Relaxed structures: LaPdGe2

In LaPdGe2, a fraction x of the Ge atoms was replaced by Si. Every composition used one cell of 8 atoms with 4 of these sites, and the atoms and the lattice relaxed.

LaPdGe2 (Cmcm), relaxed in HSE06:
{"group": "Cmcm", "cell": {"a": 4.38, "b": 17.485, "c": 4.389}, "sites": [["Ge", "4c", 0, 0.2507, 0.25], ["Ge", "4c", 0, 0.4634, 0.75], ["La", "4c", 0, 0.1079, 0.75], ["Pd", "4c", 0, 0.3222, 0.75]]}

La2Pd2SiGe3 (Amm2), relaxed in PBEsol:
{"group": "Amm2", "cell": {"a": 4.321, "b": 4.35, "c": 17.208}, "sites": [["Ge", "2a", 0, 0, 0.7506], ["Ge", "2b", 0.5, 0, 0.2501], ["Ge", "2b", 0.5, 0, 0.5341], ["La", "2a", 0, 0, 0.106], ["La", "2b", 0.5, 0, 0.8934], ["Pd", "2a", 0, 0, 0.3257], ["Pd", "2b", 0.5, 0, 0.6767], ["Si", "2a", 0, 0, 0.4633]]}

La2Pd2SiGe3 (Amm2), relaxed in HSE06:
{"group": "Amm2", "cell": {"a": 4.334, "b": 4.38, "c": 17.393}, "sites": [["Ge", "2a", 0, 0, 0.7505], ["Ge", "2b", 0.5, 0, 0.2503], ["Ge", "2b", 0.5, 0, 0.5341], ["La", "2a", 0, 0, 0.1057], ["La", "2b", 0.5, 0, 0.8938], ["Pd", "2a", 0, 0, 0.3258], ["Pd", "2b", 0.5, 0, 0.6767], ["Si", "2a", 0, 0, 0.4631]]}

LaPdSiGe (Amm2), relaxed in PBEsol:
{"group": "Amm2", "cell": {"a": 4.298, "b": 4.329, "c": 17.079}, "sites": [["Ge", "2a", 0, 0, 0.465], ["Ge", "2b", 0.5, 0, 0.2493], ["La", "2a", 0, 0, 0.1068], ["La", "2b", 0.5, 0, 0.8936], ["Pd", "2a", 0, 0, 0.3202], ["Pd", "2b", 0.5, 0, 0.6775], ["Si", "2a", 0, 0, 0.7499], ["Si", "2b", 0.5, 0, 0.5375]]}

LaPdSiGe (Amm2), relaxed in HSE06:
{"group": "Amm2", "cell": {"a": 4.307, "b": 4.363, "c": 17.218}, "sites": [["Ge", "2a", 0, 0, 0.4648], ["Ge", "2b", 0.5, 0, 0.2493], ["La", "2a", 0, 0, 0.1065], ["La", "2b", 0.5, 0, 0.8936], ["Pd", "2a", 0, 0, 0.3195], ["Pd", "2b", 0.5, 0, 0.6784], ["Si", "2a", 0, 0, 0.7498], ["Si", "2b", 0.5, 0, 0.5381]]}

La2Pd2Si3Ge (Amm2), relaxed in PBEsol:
{"group": "Amm2", "cell": {"a": 4.255, "b": 4.298, "c": 17.018}, "sites": [["Ge", "2b", 0.5, 0, 0.5361], ["La", "2a", 0, 0, 0.1063], ["La", "2b", 0.5, 0, 0.8935], ["Pd", "2a", 0, 0, 0.3193], ["Pd", "2b", 0.5, 0, 0.6828], ["Si", "2a", 0, 0, 0.4612], ["Si", "2a", 0, 0, 0.7508], ["Si", "2b", 0.5, 0, 0.25]]}

La2Pd2Si3Ge (Amm2), relaxed in HSE06:
{"group": "Amm2", "cell": {"a": 4.26, "b": 4.33, "c": 17.175}, "sites": [["Ge", "2b", 0.5, 0, 0.5366], ["La", "2a", 0, 0, 0.1065], ["La", "2b", 0.5, 0, 0.8935], ["Pd", "2a", 0, 0, 0.3185], ["Pd", "2b", 0.5, 0, 0.6837], ["Si", "2a", 0, 0, 0.4603], ["Si", "2a", 0, 0, 0.7507], ["Si", "2b", 0.5, 0, 0.2502]]}

LaPdSi2 (Cmcm), relaxed in PBEsol:
{"group": "Cmcm", "cell": {"a": 4.301, "b": 16.883, "c": 4.217}, "sites": [["La", "4c", 0, 0.1051, 0.25], ["Pd", "4c", 0, 0.3202, 0.25], ["Si", "4c", 0, 0.2491, 0.75], ["Si", "4c", 0, 0.4639, 0.25]]}

LaPdSi2 (Cmcm), relaxed in HSE06:
{"group": "Cmcm", "cell": {"a": 4.329, "b": 17.016, "c": 4.229}, "sites": [["La", "4c", 0, 0.1051, 0.25], ["Pd", "4c", 0, 0.3193, 0.25], ["Si", "4c", 0, 0.2493, 0.75], ["Si", "4c", 0, 0.4636, 0.25]]}
